Relaxed structures: Ag4CdGe2S7

In Ag4CdGe2S7, one Ge atom in 4 (site 2 of 2) was replaced by Zn or Se. All runs used one cell of 28 atoms, in which the atoms and the lattice relaxed.

Ag4CdGe2S7 (Cc), relaxed in r2SCAN+SOC:
{"group": "Cc", "cell": {"a": 17.569, "b": 6.833, "c": 10.583, "beta": 93.33}, "sites": [["Ag", "4a", 0, 0.1183, 0.9911], ["Ag", "4a", 0.0678, 0.3003, 0.3461], ["Ag", "4a", 0.2179, 0.3153, 0.0655], ["Ag", "4a", 0.2753, 0.1702, 0.4455], ["Cd", "4a", 0.4272, 0.1698, 0.1566], ["Ge", "4a", 0.1378, 0.1797, 0.702], ["Ge", "4a", 0.3488, 0.3281, 0.7759], ["S", "4a", 0.0457, 0.3245, 0.8051], ["S", "4a", 0.1096, 0.1257, 0.157], ["S", "4a", 0.1636, 0.3415, 0.532], ["S", "4a", 0.2442, 0.1725, 0.8482], ["S", "4a", 0.3182, 0.3589, 0.2466], ["S", "4a", 0.3894, 0.1853, 0.6038], ["S", "4a", 0.4396, 0.2925, 0.929]]}

Zn substituting for Ge (site 2 of 2) in Ag4CdGe2S7 (Cc), 1 in 4, relaxed in r2SCAN:
28
Lattice="-0.0159 -6.8288 0.0187 -8.7283 3.3941 -0.0196 0.5754 0.0296 -10.5969" pbc="T T T"
Ag -8.166 -2.498 -10.546
Ag -4.327 -1.098 -9.944
S -7.239 2.111 -9.892
Ag -0.672 -2.109 -9.008
S -3.734 1.202 -9.018
S -0.28 -4.608 -8.452
Zn -5.68 2.311 -8.208
S -5.095 -2.314 -7.903
Ge -2.046 -5.622 -7.526
S -1.498 -0.893 -7.008
Cd -6.975 -1.059 -6.874
S -6.496 1.315 -6.307
Ag -3.401 -2.263 -6.112
S -2.624 -4.594 -5.647
Ag 0.266 -0.913 -5.245
Ag -4.655 1.157 -4.674
S -7.445 -2.115 -4.535
Ag -1.009 -4.783 -3.745
S -4.056 -1.227 -3.739
S -0.631 -2.25 -3.223
Ge -5.938 -2.272 -2.916
S -5.398 -4.393 -2.525
Ge -2.316 -1.231 -2.174
S -1.83 -5.96 -1.714
Cd -7.423 1.207 -1.583
S -6.716 -1.247 -1.104
Ag -3.706 -4.648 -0.613
S -2.89 -2.281 -0.339

Zn substituting for Ge (site 2 of 2) in Ag4CdGe2S7 (Cc), 1 in 4, relaxed in PBEsol:
28
Lattice="-0.0149 -6.757 0.0167 -8.6675 3.3595 -0.0428 0.5418 0.0267 -10.4139" pbc="T T T"
Ag -8.127 -2.456 -10.422
Ag -4.333 -1.089 -9.791
S -7.246 2.121 -9.727
Ag -0.69 -2.123 -8.857
S -3.749 1.179 -8.92
S -0.279 -4.557 -8.343
Zn -5.657 2.283 -8.08
S -5.053 -2.29 -7.768
Ge -2.055 -5.58 -7.414
S -1.493 -0.927 -6.879
Cd -6.95 -1.06 -6.787
S -6.467 1.287 -6.191
Ag -3.392 -2.24 -5.988
S -2.639 -4.541 -5.529
Ag 0.25 -0.914 -5.158
Ag -4.637 1.125 -4.596
S -7.451 -2.119 -4.493
Ag -1.007 -4.701 -3.699
S -4.036 -1.192 -3.727
S -0.611 -2.238 -3.188
Ge -5.913 -2.252 -2.885
S -5.348 -4.377 -2.49
Ge -2.302 -1.2 -2.141
S -1.803 -5.847 -1.682
Cd -7.379 1.201 -1.568
S -6.687 -1.225 -1.057
Ag -3.672 -4.571 -0.639
S -2.882 -2.257 -0.297

Zn substituting for Ge (site 2 of 2) in Ag4CdGe2S7 (Cc), 1 in 4, relaxed in r2SCAN+SOC:
28
Lattice="-0.0141 -6.8291 0.0185 -8.7296 3.3965 -0.0208 0.5739 0.0292 -10.5899" pbc="T T T"
Ag -8.165 -2.497 -10.54
Ag -4.331 -1.095 -9.936
S -7.241 2.113 -9.886
Ag -0.673 -2.109 -9.005
S -3.736 1.204 -9.014
S -0.28 -4.607 -8.448
Zn -5.683 2.312 -8.202
S -5.097 -2.313 -7.897
Ge -2.045 -5.621 -7.522
S -1.497 -0.891 -7.005
Cd -6.977 -1.057 -6.871
S -6.497 1.315 -6.301
Ag -3.399 -2.261 -6.111
S -2.622 -4.591 -5.643
Ag 0.265 -0.916 -5.243
Ag -4.653 1.158 -4.673
S -7.448 -2.115 -4.533
Ag -1.008 -4.783 -3.742
S -4.056 -1.226 -3.738
S -0.631 -2.251 -3.219
Ge -5.939 -2.271 -2.916
S -5.398 -4.392 -2.525
Ge -2.317 -1.231 -2.172
S -1.828 -5.96 -1.711
Cd -7.423 1.209 -1.582
S -6.716 -1.245 -1.103
Ag -3.704 -4.648 -0.616
S -2.894 -2.281 -0.337

Zn substituting for Ge (site 2 of 2) in Ag4CdGe2S7 (Cc), 1 in 4, relaxed in HSE06:
28
Lattice="-0.0034 -6.8813 0.0229 -8.7298 3.4362 0.0084 0.6117 0.035 -10.6824" pbc="T T T"
Ag -8.118 -2.478 -10.594
Ag -4.303 -1.084 -9.995
S -7.213 2.166 -9.963
Ag -0.623 -2.14 -9.096
S -3.689 1.232 -9.079
S -0.231 -4.648 -8.478
Zn -5.658 2.342 -8.256
S -5.062 -2.303 -7.945
Ge -2.002 -5.661 -7.577
S -1.458 -0.882 -7.094
Cd -6.924 -1.059 -6.855
S -6.468 1.334 -6.341
Ag -3.291 -2.336 -6.225
S -2.594 -4.65 -5.693
Ag 0.281 -0.964 -5.28
Ag -4.649 1.211 -4.666
S -7.437 -2.127 -4.539
S -4.05 -1.244 -3.751
Ag -0.992 -4.81 -3.735
S -0.637 -2.255 -3.217
Ge -5.927 -2.265 -2.919
S -5.398 -4.387 -2.516
Ge -2.327 -1.235 -2.185
S -1.833 -6.021 -1.716
Cd -7.417 1.244 -1.56
S -6.703 -1.225 -1.118
Ag -3.674 -4.656 -0.606
S -2.908 -2.271 -0.344

Se substituting for Ge (site 2 of 2) in Ag4CdGe2S7 (Cc), 1 in 4, relaxed in r2SCAN:
28
Lattice="0.103 -6.8531 -0.0335 -9.0496 3.5598 0.155 0.7637 -0.0587 -10.4652" pbc="T T T"
Ag -8.117 -2.402 -10.323
Ag -4.018 -1.401 -9.688
S -7.389 2.167 -9.478
S -3.48 0.973 -9.104
Ag -0.616 -2.183 -8.715
S -0.077 -4.7 -8.451
Se -5.796 2.367 -7.877
S -5.318 -2.229 -7.673
Ge -1.868 -5.735 -7.547
S -1.42 -0.89 -6.771
Cd -7.276 -0.947 -6.64
Ag -3.445 -2.172 -5.992
S -6.799 1.538 -6.036
S -2.575 -4.571 -5.774
Ag 0.224 -0.664 -4.896
Ag -4.66 1.225 -4.581
S -7.572 -1.783 -4.28
Ag -1.005 -4.803 -3.868
S -4.081 -1.169 -3.62
S -0.553 -2.299 -3.1
Ge -5.983 -2.141 -2.763
S -5.542 -4.315 -2.511
Ge -2.26 -1.243 -2.093
S -1.634 -6.003 -1.768
Cd -7.566 1.243 -1.384
Ag -3.624 -4.715 -0.876
S -6.748 -1.164 -0.915
S -2.811 -2.388 -0.327

Se substituting for Ge (site 2 of 2) in Ag4CdGe2S7 (Cc), 1 in 4, relaxed in PBEsol:
28
Lattice="0.0632 -6.7712 -0.0244 -8.9292 3.4664 0.1287 0.7322 -0.0409 -10.3143" pbc="T T T"
Ag -8.066 -2.467 -10.181
Ag -4.115 -1.285 -9.624
S -7.284 2.101 -9.372
S -3.499 1.018 -9
Ag -0.548 -2.15 -8.632
S -0.121 -4.637 -8.352
Se -5.677 2.28 -7.739
S -5.197 -2.203 -7.572
Ge -1.902 -5.669 -7.413
S -1.444 -0.941 -6.704
Cd -7.185 -1.008 -6.597
S -6.763 1.423 -5.909
Ag -3.431 -2.171 -5.848
S -2.598 -4.536 -5.606
Ag 0.213 -0.745 -4.887
Ag -4.665 1.186 -4.563
S -7.551 -1.898 -4.286
Ag -0.966 -4.73 -3.789
S -4.069 -1.133 -3.605
S -0.559 -2.279 -3.067
Ge -5.951 -2.168 -2.751
S -5.441 -4.33 -2.469
Ge -2.261 -1.196 -2.059
S -1.65 -5.871 -1.714
Cd -7.465 1.221 -1.407
S -6.768 -1.193 -0.913
Ag -3.579 -4.577 -0.828
S -2.834 -2.296 -0.252

Se substituting for Ge (site 2 of 2) in Ag4CdGe2S7 (Cc), 1 in 4, relaxed in r2SCAN+SOC:
28
Lattice="0.1023 -6.8519 -0.033 -9.0468 3.5583 0.153 0.7615 -0.0579 -10.4603" pbc="T T T"
Ag -8.116 -2.401 -10.321
Ag -4.018 -1.401 -9.682
S -7.393 2.167 -9.476
S -3.48 0.971 -9.1
Ag -0.621 -2.184 -8.711
S -0.078 -4.698 -8.447
Se -5.797 2.366 -7.876
S -5.317 -2.227 -7.672
Ge -1.869 -5.734 -7.543
S -1.42 -0.89 -6.767
Cd -7.275 -0.947 -6.638
Ag -3.446 -2.172 -5.993
S -6.797 1.537 -6.034
S -2.575 -4.57 -5.771
Ag 0.224 -0.662 -4.894
Ag -4.658 1.223 -4.58
S -7.572 -1.783 -4.279
Ag -1.007 -4.802 -3.865
S -4.08 -1.169 -3.621
S -0.552 -2.298 -3.1
Ge -5.982 -2.141 -2.762
S -5.542 -4.315 -2.511
Ge -2.259 -1.242 -2.093
S -1.636 -6.001 -1.766
Cd -7.565 1.243 -1.384
Ag -3.627 -4.714 -0.874
S -6.746 -1.162 -0.915
S -2.81 -2.389 -0.327

Se substituting for Ge (site 2 of 2) in Ag4CdGe2S7 (Cc), 1 in 4, relaxed in HSE06:
28
Lattice="0.137 -6.9056 -0.0348 -9.1642 3.6302 0.1569 0.7734 -0.0647 -10.4818" pbc="T T T"
Ag -4.114 -1.331 -9.738
S -7.542 2.288 -9.508
S -3.473 0.988 -9.064
Ag -0.646 -2.244 -8.746
S -0.043 -4.737 -8.413
Se -5.916 2.413 -7.979
S -5.387 -2.31 -7.68
Ge -1.83 -5.803 -7.528
S -1.397 -0.908 -6.783
Cd -7.32 -0.949 -6.646
Ag -3.378 -2.302 -6.103
S -6.827 1.577 -6.138
S -2.524 -4.664 -5.737
Ag 0.212 -0.689 -4.88
Ag -4.716 1.312 -4.556
S -7.612 -1.8 -4.297
Ag -0.894 -4.765 -3.838
S -4.119 -1.183 -3.626
S -0.566 -2.277 -3.045
Ge -6.023 -2.116 -2.766
S -5.6 -4.29 -2.482
Ge -2.315 -1.236 -2.085
S -1.662 -6.045 -1.799
Cd -7.659 1.319 -1.37
S -6.833 -1.108 -0.951
Ag -3.616 -4.736 -0.842
S -2.899 -2.366 -0.324
Ag -9.034 -2.246 0.127
